Computed properties of PdCuAl2 (P4/mmm)

This crystal was derived from PdCuZn2 (P4/mmm) by replacing Zn by Al.

Our DFT code relaxed the cell in r2SCAN, with our DFT code's soft PAW datasets, plane waves to 500 eV, Gaussian smearing of 0.1 eV. That geometry also served for RPA@r2SCAN (VASP). A copy was also relaxed with the hybrid HSE06 (our DFT code) and PBEsol (our DFT code).

Computing times, on virtual CPUs of a shared AMD EPYC server
Method | k-points | One run
r2SCAN (our DFT code) | 10×10×11 | 26 s on 1 CPU
r2SCAN (GPAW) | 10×10×11 | not given
PBEsol (our DFT code) | 10×10×11 | 14 s on 1 CPU
r2SCAN (GPAW, second run) | 10×10×11 | not given
rMS-RPBEl (VASP) | 10×10×11 | not given
HSE06 (our DFT code) | 8×8×9 | 44 s on 2 CPUs
RPA@r2SCAN (VASP) | n/a | not given
One run is the wall time to compute the 4-atom cell from scratch, at fixed geometry with those k-points, plus any analysis of its bands, orbitals and charges, which differs between methods. The RPA's time for a cell covers about twenty starts of its program, on the primitive cell and several k-meshes, which count as one run.

The RPA's numerical error is about 5 meV per atom in a crystal with a clear gap and 15 in one without, or at times three times that, so it doesn't resolve smaller differences. HSE06 tends to make a metal's bands too wide and its moments too large, so a GGA is often nearer to measurement. The density of states is a broadened average over interpolated bands, and can be 20% or more from the value at the Fermi level itself.

The crystal is tetragonal (P4/mmm). Its primitive cell in JSON:
{"lattice_angstrom": [[4.2068, 0.0, 0.0], [0.0, 4.2068, 0.0], [0.0, 0.0, 3.0744]], "species": ["Cu", "Al", "Al", "Pd"], "fractional": [[0.5, 0.5, 0.0], [0.0, 0.5, 0.5], [0.5, 0.0, 0.5], [0.0, 0.0, 0.0]]}

Formation energy (eV/atom): r2SCAN gives −0.575, HSE06 gives −0.655, PBEsol gives −0.566, RPA@r2SCAN gives −0.561
Volume per atom (Å³): r2SCAN gives 13.60, HSE06 gives 13.73, PBEsol gives 13.52
Bulk modulus (GPa): HSE06 gives 146, PBEsol gives 153
Density of states at E_F (states/eV per atom): r2SCAN gives 0.20, HSE06 gives 0.16, PBEsol gives 0.21
Shear modulus (GPa): HSE06 gives 54, PBEsol gives 54
Debye temperature from elasticity (K): HSE06 gives 395, PBEsol gives 395

It has no band gap in r2SCAN. It has none in HSE06 either. The machine-learned potential PET-OMAD-S disagrees on the shear modulus, giving 38 GPa.

At 0 K, r2SCAN finds no imaginary vibration at the zone centre.